Pd5Pb7 (I4mm)

Pd5Pb7 was derived from Pd5Sn7 (I4mm) by replacing Sn by Pb.

r2SCAN: meta-GGA DFT, gave the structure
HSE06: hybrid DFT, relaxed for itself
PBEsol: plane-wave DFT, relaxed for itself
SevenNet-l3i5: machine-learned potential, relaxed for itself

Computing times, on virtual CPUs of a shared Intel Xeon server
Method | k-points | One run
r2SCAN | 6×6×6 | 4.1 min on 1 CPU
PBEsol | 6×6×6 | 2.4 min on 1 CPU
r2SCAN+rVV10 | 6×6×6 | 2.7 min on 1 CPU
HSE06 | 6×6×6 | 2.2 min on 16 CPUs
HSE03 | 6×6×6 | 2.6 min on 16 CPUs
SevenNet-l3i5 | n/a | under 1 s on 1 CPU
One run is the wall time to compute the 12-atom cell from scratch, at fixed geometry with those k-points, plus any analysis of its bands, orbitals and charges, which differs between methods.

HSE06 tends to make a metal's bands too wide and its moments too large, so a GGA is often nearer to measurement. The density of states is a broadened average over interpolated bands, and can be 20% or more from the value at the Fermi level itself.

Property | r2SCAN | HSE06 | PBEsol | SevenNet-l3i5
Formation energy (eV/atom) | −0.245 | −0.344 | −0.211 | −0.239
Volume per atom (Å³) | 23.27 | 23.13 | 22.62 | 23.94
Bulk modulus (GPa) | n/a | n/a | 85 | 74
Density of states within 0.4 eV of E_F (states/eV per atom) | 0.44 | 0.38 | 0.46 | n/a
Shear modulus (GPa) | n/a | n/a | 20 | 13
Debye temperature from elasticity (K) | n/a | n/a | 153 | 126
Highest phonon at Γ (cm⁻¹) | 148 | n/a | 159 | 160

It has no band gap in r2SCAN, and the states at the Fermi level are mainly Pb p and Pd d. It has none in HSE06 or HSE03 either.

At 0 K, r2SCAN finds no imaginary vibration at the zone centre.

The crystal is tetragonal (I4mm). Its primitive cell in fractional coordinates:
a, b, c = 7.272, 7.272, 7.272 Å; α, β, γ = 102.27°, 102.27°, 125.09°
Pd 0.967 0.967 0
Pd 0.8962 0.6604 0.2358
Pd 0.6604 0.8962 0.2358
Pd 0.4247 0.6604 0.7642
Pd 0.6604 0.4247 0.7642
Pb 0.3813 0.3813 0
Pb 0.8883 0.3883 0.5
Pb 0.3883 0.8883 0.5
Pb 0.2157 0.2157 0.4274
Pb 0.7882 0.2157 0
Pb 0.7882 0.7882 0.5726
Pb 0.2157 0.7882 0